Relaxed structures: ZrSnSe4

In ZrSnSe4, every Zr atom was replaced by Ti or Hf. Each began in the structure of ZrSnSe4, and the atoms and the lattice relaxed within its symmetry.

TiSnSe4 (P2/m), held on the lattice of ZrSnSe4, relaxed in PBE+D3(BJ):
{"group": "P2/m", "cell": {"a": 5.98, "b": 3.768, "c": 6.708, "beta": 92.16}, "sites": [["Se", "2m", 0.2562, 0, 0.6969], ["Se", "2n", 0.2489, 0.5, 0.1578], ["Sn", "1f", 0, 0.5, 0.5], ["Ti", "1a", 0, 0, 0]]}
